Relaxed structures: BaNiO3

In BaNiO3, one Ni atom in 6 was replaced by Mg, Mo or Cd. All runs used one cell of 30 atoms, in which the atoms and the lattice relaxed.

BaNiO3 (P63/mmc), relaxed in LDA+U (VASP):
{"group": "P6_3/mmc", "cell": {"a": 5.517, "c": 4.63}, "sites": [["Ba", "2d", "1/3", "2/3", 0.75], ["Ni", "2a", 0, 0, 0], ["O", "6h", 0.1477, 0.2954, 0.25]]}

Mg substituting for Ni in BaNiO3 (P63/mmc), 1 in 6, spin-polarized, relaxed in r2SCAN (our DFT code):
{"group": "R-3", "cell": {"a": 9.781, "c": 14.541}, "sites": [["Ba", "18f", 0.0006, 0.3354, 0.5802], ["Mg", "3a", 0, 0, 0], ["Ni", "3b", 0, 0, 0.5], ["Ni", "6c", 0, 0, 0.1695], ["Ni", "6c", 0, 0, 0.3354], ["O", "18f", 0.0001, 0.1534, 0.0958], ["O", "18f", 0.0005, 0.1464, 0.4181], ["O", "18f", 0.0008, 0.8544, 0.2549]]}

Mg substituting for Ni in BaNiO3 (P63/mmc), 1 in 6, spin-polarized, relaxed in PBEsol (our DFT code):
{"group": "R-3", "cell": {"a": 9.666, "c": 14.556}, "sites": [["Ba", "18f", 0.001, 0.3364, 0.5791], ["Mg", "3a", 0, 0, 0], ["Ni", "3b", 0, 0, 0.5], ["Ni", "6c", 0, 0, 0.1698], ["Ni", "6c", 0, 0, 0.3357], ["O", "18f", 0.0002, 0.1477, 0.4184], ["O", "18f", 0.0003, 0.1557, 0.0965], ["O", "18f", 0.0009, 0.8529, 0.2554]]}

Mg substituting for Ni in BaNiO3 (P63/mmc), 1 in 6, spin-polarized, relaxed in SOGGA (VASP):
{"group": "R-3", "cell": {"a": 9.628, "c": 14.519}, "sites": [["Ba", "18f", 0.001, 0.3364, 0.5793], ["Mg", "3a", 0, 0, 0], ["Ni", "3b", 0, 0, 0.5], ["Ni", "6c", 0, 0, 0.1697], ["Ni", "6c", 0, 0, 0.3356], ["O", "18f", 0.0002, 0.1485, 0.4183], ["O", "18f", 0.0003, 0.1564, 0.0963], ["O", "18f", 0.001, 0.8522, 0.2553]]}

Mg substituting for Ni in BaNiO3 (P63/mmc), 1 in 6, spin-polarized, relaxed in r2SCAN+rVV10 (our DFT code):
{"group": "R-3", "cell": {"a": 9.718, "c": 14.472}, "sites": [["Ba", "18f", 0.0009, 0.3355, 0.5808], ["Mg", "3a", 0, 0, 0], ["Ni", "3b", 0, 0, 0.5], ["Ni", "6c", 0, 0, 0.1692], ["Ni", "6c", 0, 0, 0.3353], ["O", "18f", 0.0002, 0.1545, 0.0954], ["O", "18f", 0.0006, 0.1474, 0.4181], ["O", "18f", 0.0009, 0.8535, 0.2547]]}

Mo substituting for Ni in BaNiO3 (P63/mmc), 1 in 6, spin-polarized, relaxed in r2SCAN (our DFT code):
30
Lattice="2.8534 -4.984 -4.9062 -5.7131 -0.0571 -4.8526 2.8536 4.8699 -4.7919" pbc="T T T"
Ni -0.083 -0.151 -12.055
O 1.193 -0.839 -10.873
O -0.062 1.29 -10.896
O -1.368 -0.899 -10.719
Ni -0.046 -0.117 -9.656
O -1.504 -4.135 -8.696
Ba 2.778 -1.78 -8.499
Ba -2.879 -1.634 -8.471
O -1.251 0.643 -8.452
O 1.246 0.629 -8.484
O 4.413 0.641 -8.488
O -0.011 -1.519 -8.423
Ba 0.082 3.151 -8.368
O -2.871 3.356 -8.367
Ni 0.002 -0.075 -7.262
O 2.824 -3.522 -6.166
Ba -0.087 -3.326 -6.114
O -1.254 -0.781 -6.079
O 0.008 1.381 -6.085
Ba 2.85 1.471 -6.122
Ba -2.776 1.636 -6.053
O 1.23 -0.793 -6.047
O 1.57 4.11 -5.982
O -4.324 -0.93 -5.873
Ni -0.043 -0.039 -4.87
Mo -5.585 -0.051 -4.842
O -1.366 0.729 -3.795
O 1.183 0.689 -3.652
O -0.047 -1.463 -3.641
Ni -0.078 -0.015 -2.473

Mo substituting for Ni in BaNiO3 (P63/mmc), 1 in 6, spin-polarized, relaxed in PBEsol (our DFT code):
30
Lattice="2.8252 -4.9856 -4.9539 -5.6501 -0.1155 -4.8366 2.8252 4.7545 -4.7197" pbc="T T T"
Ni -0.073 -0.298 -12.037
O -0.052 1.152 -10.9
O 1.2 -0.971 -10.84
O -1.353 -1.026 -10.693
Ni -0.038 -0.231 -9.633
O -1.47 -4.181 -8.735
Ba 2.752 -1.867 -8.531
O 1.25 0.529 -8.47
O 4.348 0.539 -8.476
Ba -2.844 -1.72 -8.448
O -0.007 -1.618 -8.38
O -1.246 0.541 -8.438
Ba 0.081 3.02 -8.299
O -2.843 3.196 -8.254
Ni 0.006 -0.16 -7.238
O 2.792 -3.534 -6.234
Ba -0.085 -3.362 -6.165
O 0.011 1.307 -6.075
Ba 2.829 1.381 -6.129
O -1.25 -0.854 -6.045
O 1.233 -0.864 -6.008
Ba -2.753 1.532 -6.026
O 1.531 3.983 -5.891
O -4.264 -1.006 -5.842
Mo -5.539 -0.109 -4.825
Ni -0.034 -0.1 -4.844
O -1.357 0.679 -3.771
O -0.038 -1.503 -3.591
O 1.187 0.641 -3.633
Ni -0.071 -0.046 -2.444

Mo substituting for Ni in BaNiO3 (P63/mmc), 1 in 6, spin-polarized, relaxed in SOGGA (VASP):
30
Lattice="2.8063 -4.9461 -4.9134 -5.6339 -0.0954 -4.8292 2.8079 4.7579 -4.722" pbc="T T T"
Ni -0.087 -0.245 -11.999
O -0.066 1.204 -10.857
O 1.188 -0.922 -10.812
O -1.368 -0.98 -10.666
Ni -0.051 -0.188 -9.603
O -1.471 -4.134 -8.678
Ba 2.729 -1.821 -8.477
Ba -2.845 -1.68 -8.416
O -0.021 -1.584 -8.363
O -1.261 0.58 -8.41
O 1.238 0.566 -8.443
O 4.314 0.578 -8.435
Ba 0.067 3.046 -8.287
O -2.843 3.208 -8.264
Ni -0.005 -0.128 -7.216
O 2.772 -3.485 -6.181
Ba -0.092 -3.326 -6.136
O 0.003 1.336 -6.05
Ba 2.807 1.404 -6.102
O -1.262 -0.829 -6.028
O 1.226 -0.84 -5.998
Ba -2.749 1.553 -6.017
O 1.512 3.99 -5.893
O -4.25 -0.974 -5.848
Mo -5.525 -0.09 -4.818
Ni -0.04 -0.08 -4.83
O -1.361 0.696 -3.753
O -0.04 -1.49 -3.589
O 1.186 0.658 -3.622
Ni -0.072 -0.035 -2.438

Mo substituting for Ni in BaNiO3 (P63/mmc), 1 in 6, spin-polarized, relaxed in r2SCAN+rVV10 (our DFT code):
30
Lattice="2.8363 -4.9278 -4.8545 -5.6747 -0.0305 -4.8255 2.8364 4.8668 -4.7942" pbc="T T T"
Ni -0.077 -0.086 -11.996
O 1.198 -0.78 -10.822
O -0.056 1.352 -10.832
O -1.363 -0.842 -10.675
Ni -0.043 -0.064 -9.608
O -1.48 -4.07 -8.605
Ba 2.764 -1.717 -8.433
Ba -2.86 -1.585 -8.413
O -0.012 -1.474 -8.39
O -1.252 0.69 -8.408
O 1.246 0.674 -8.437
O 4.38 0.689 -8.44
O -2.851 3.365 -8.363
Ba 0.08 3.18 -8.338
Ni 0.002 -0.034 -7.226
O 2.807 -3.453 -6.096
Ba -0.081 -3.275 -6.066
O -1.255 -0.747 -6.051
Ba 2.831 1.5 -6.078
O 1.23 -0.76 -6.021
O 0.008 1.415 -6.045
Ba -2.762 1.656 -6.038
O 1.554 4.113 -5.985
O -4.285 -0.888 -5.86
Mo -5.548 -0.025 -4.815
Ni -0.041 -0.012 -4.843
O -1.363 0.749 -3.767
O -0.041 -1.444 -3.631
O 1.188 0.71 -3.627
Ni -0.073 -0.001 -2.458

Mo substituting for Ni in BaNiO3 (P63/mmc), 1 in 6, spin-polarized, relaxed in HSE06 (our DFT code):
30
Lattice="2.8525 -5.0788 -5.0207 -5.7329 -0.1488 -4.8864 2.8513 4.7786 -4.7178" pbc="T T T"
Ni -0.112 -0.377 -12.094
O -0.087 1.067 -10.966
O 1.16 -1.038 -10.899
O -1.375 -1.093 -10.718
Ni -0.062 -0.299 -9.692
O -1.551 -4.281 -8.9
Ba 2.757 -1.966 -8.636
Ba -2.885 -1.784 -8.545
O -1.243 0.473 -8.495
O 1.226 0.464 -8.534
O 4.425 0.467 -8.536
O -0.016 -1.66 -8.43
Ba 0.081 2.989 -8.356
O -2.88 3.237 -8.279
Ni -0.002 -0.215 -7.297
O 2.83 -3.677 -6.328
Ba 2.847 1.33 -6.16
Ba -0.099 -3.427 -6.143
O -1.246 -0.891 -6.104
O 1.21 -0.904 -6.064
O 0.004 1.245 -6.145
Ba -2.776 1.528 -6.047
O -4.369 -1.057 -5.857
O 1.579 4.009 -5.89
Mo -5.602 -0.144 -4.876
Ni -0.051 -0.133 -4.903
O -1.368 0.65 -3.862
O 1.157 0.607 -3.7
O -0.066 -1.518 -3.643
Ni -0.098 -0.064 -2.506

Cd substituting for Ni in BaNiO3 (P63/mmc), 1 in 6, spin-polarized, relaxed in r2SCAN (our DFT code):
{"group": "R-3", "cell": {"a": 9.827, "c": 14.833}, "sites": [["Ba", "18f", 0.0002, 0.6615, 0.0868], ["Cd", "3a", 0, 0, 0], ["Ni", "3b", 0, 0, 0.5], ["Ni", "6c", 0, 0, 0.1768], ["Ni", "6c", 0, 0, 0.3386], ["O", "18f", 0.0004, 0.1551, 0.102], ["O", "18f", 0.0004, 0.854, 0.5805], ["O", "18f", 0.0004, 0.1458, 0.7419]]}

Cd substituting for Ni in BaNiO3 (P63/mmc), 1 in 6, spin-polarized, relaxed in PBEsol (our DFT code):
{"group": "R-3", "cell": {"a": 9.68, "c": 14.983}, "sites": [["Ba", "18f", 0.0014, 0.3373, 0.9112], ["Cd", "3a", 0, 0, 0], ["Ni", "3b", 0, 0, 0.5], ["Ni", "6c", 0, 0, 0.1782], ["Ni", "6c", 0, 0, 0.3399], ["O", "18f", 0.0002, 0.1473, 0.7388], ["O", "18f", 0.0006, 0.8527, 0.5795], ["O", "18f", 0.0006, 0.1577, 0.1073]]}

Cd substituting for Ni in BaNiO3 (P63/mmc), 1 in 6, spin-polarized, relaxed in SOGGA (VASP):
{"group": "R-3", "cell": {"a": 9.642, "c": 14.959}, "sites": [["Ba", "18f", 0.0013, 0.3371, 0.9115], ["Cd", "3a", 0, 0, 0], ["Ni", "3b", 0, 0, 0.5], ["Ni", "6c", 0, 0, 0.1785], ["Ni", "6c", 0, 0, 0.3401], ["O", "18f", 0.0001, 0.148, 0.7387], ["O", "18f", 0.0005, 0.1586, 0.1076], ["O", "18f", 0.0007, 0.8519, 0.5795]]}

Cd substituting for Ni in BaNiO3 (P63/mmc), 1 in 6, spin-polarized, relaxed in LDA+U (VASP):
{"group": "R-3", "cell": {"a": 9.589, "c": 14.482}, "sites": [["Ba", "18f", 0.0004, 0.6623, 0.0865], ["Cd", "3a", 0, 0, 0], ["Ni", "3b", 0, 0, 0.5], ["Ni", "6c", 0, 0, 0.1788], ["Ni", "6c", 0, 0, 0.3397], ["O", "18f", 0.0003, 0.1568, 0.1047], ["O", "18f", 0.0004, 0.1468, 0.7402], ["O", "18f", 0.0004, 0.853, 0.5799]]}

Cd substituting for Ni in BaNiO3 (P63/mmc), 1 in 6, spin-polarized, relaxed in r2SCAN+rVV10 (our DFT code):
{"group": "R-3", "cell": {"a": 9.765, "c": 14.753}, "sites": [["Ba", "18f", 0.0004, 0.6622, 0.086], ["Cd", "3a", 0, 0, 0], ["Ni", "3b", 0, 0, 0.5], ["Ni", "6c", 0, 0, 0.1765], ["Ni", "6c", 0, 0, 0.3384], ["O", "18f", 0.0003, 0.853, 0.5807], ["O", "18f", 0.0004, 0.1564, 0.1017], ["O", "18f", 0.0004, 0.1468, 0.7422]]}

Cd substituting for Ni in BaNiO3 (P63/mmc), 1 in 6, spin-polarized, relaxed in HSE06 (our DFT code):
{"group": "R-3", "cell": {"a": 9.824, "c": 14.842}, "sites": [["Ba", "18f", 0.0002, 0.6606, 0.0877], ["Cd", "3a", 0, 0, 0], ["Ni", "3b", 0, 0, 0.5], ["Ni", "6c", 0, 0, 0.1775], ["Ni", "6c", 0, 0, 0.3389], ["O", "18f", 0.0004, 0.8555, 0.5803], ["O", "18f", 0.0005, 0.1441, 0.7416], ["O", "18f", 0.0006, 0.1536, 0.1024]]}
